Relaxed structures: HfPtSi

In HfPtSi, every Hf atom was replaced by V, Nb or Ta. Each began in the structure of HfPtSi, and the atoms and the lattice relaxed within its symmetry.

VPtSi (Pnma), spin-polarized, not the ground state, relaxed in PBEsol (VASP):
{"group": "Pnma", "cell": {"a": 6.048, "b": 3.813, "c": 7.196}, "sites": [["Pt", "4c", 0.1496, 0.25, 0.4346], ["Si", "4c", 0.2471, 0.25, 0.1199], ["V", "4c", 0.0302, 0.25, 0.8246]]}

VPtSi (Pnma), spin-polarized, not the ground state, relaxed in LDA (GPAW) (doubtful):
{"group": "Pnma", "cell": {"a": 6.042, "b": 3.762, "c": 7.15}, "sites": [["Pt", "4c", 0.1504, 0.25, 0.4349], ["Si", "4c", 0.2494, 0.25, 0.1215], ["V", "4c", 0.0299, 0.25, 0.8285]]}

NbPtSi (Pnma), relaxed in LDA (GPAW):
{"group": "Pnma", "cell": {"a": 6.356, "b": 3.795, "c": 7.313}, "sites": [["Nb", "4c", 0.0273, 0.25, 0.8337], ["Pt", "4c", 0.1512, 0.25, 0.4352], ["Si", "4c", 0.233, 0.75, 0.6259]]}

TaPtSi (Pnma), relaxed in LDA (GPAW):
{"group": "Pnma", "cell": {"a": 6.345, "b": 3.783, "c": 7.327}, "sites": [["Pt", "4c", 0.1524, 0.25, 0.4323], ["Si", "4c", 0.2314, 0.75, 0.6258], ["Ta", "4c", 0.0261, 0.25, 0.8361]]}

NbPtSi (Pnma), held on the lattice of HfPtSi, relaxed in r2SCAN (VASP):
{"group": "Pnma", "cell": {"a": 6.56, "b": 3.883, "c": 7.518}, "sites": [["Nb", "4c", 0.0259, 0.25, 0.8381], ["Pt", "4c", 0.153, 0.25, 0.4323], ["Si", "4c", 0.2274, 0.75, 0.6254]]}

NbPtSi (Pnma), held on the lattice of HfPtSi, relaxed in PBEsol (VASP):
{"group": "Pnma", "cell": {"a": 6.522, "b": 3.865, "c": 7.495}, "sites": [["Nb", "4c", 0.0262, 0.25, 0.8363], ["Pt", "4c", 0.1529, 0.25, 0.4334], ["Si", "4c", 0.2291, 0.75, 0.6255]]}

NbPtSi (Pnma), held on the lattice of HfPtSi, relaxed in LDA (GPAW):
{"group": "Pnma", "cell": {"a": 6.483, "b": 3.842, "c": 7.456}, "sites": [["Nb", "4c", 0.0263, 0.25, 0.8362], ["Pt", "4c", 0.1528, 0.25, 0.4333], ["Si", "4c", 0.2296, 0.75, 0.6255]]}
